Relaxed structures: HfZrO4

In HfZrO4, every Zr atom was replaced by Ti, Nb or Sn. Each began in the structure of HfZrO4, and the atoms and the lattice relaxed within its symmetry.

HfNbO4 (P21/m), relaxed in PBE (VASP):
{"group": "P2_1/m", "cell": {"a": 5.362, "b": 3.339, "c": 7.851, "beta": 106.52}, "sites": [["Hf", "2e", 0.2757, 0.25, 0.0805], ["Nb", "2e", 0.2632, 0.25, 0.5723], ["O", "2e", 0.0724, 0.75, 0.6347], ["O", "2e", 0.081, 0.75, 0.121], ["O", "2e", 0.4298, 0.25, 0.863], ["O", "2e", 0.4498, 0.25, 0.3702]]}

HfTiO4 (P21/m), held on the lattice of HfZrO4, relaxed in PBE (VASP):
{"group": "P2_1/m", "cell": {"a": 5.254, "b": 3.607, "c": 7.209, "beta": 90.01}, "sites": [["Hf", "2e", 0.2358, 0.25, 0.1296], ["O", "2e", 0.049, 0.75, 0.1217], ["O", "2e", 0.1168, 0.75, 0.6513], ["O", "2e", 0.378, 0.25, 0.3942], ["O", "2e", 0.4529, 0.25, 0.8681], ["Ti", "2e", 0.2621, 0.25, 0.6406]]}
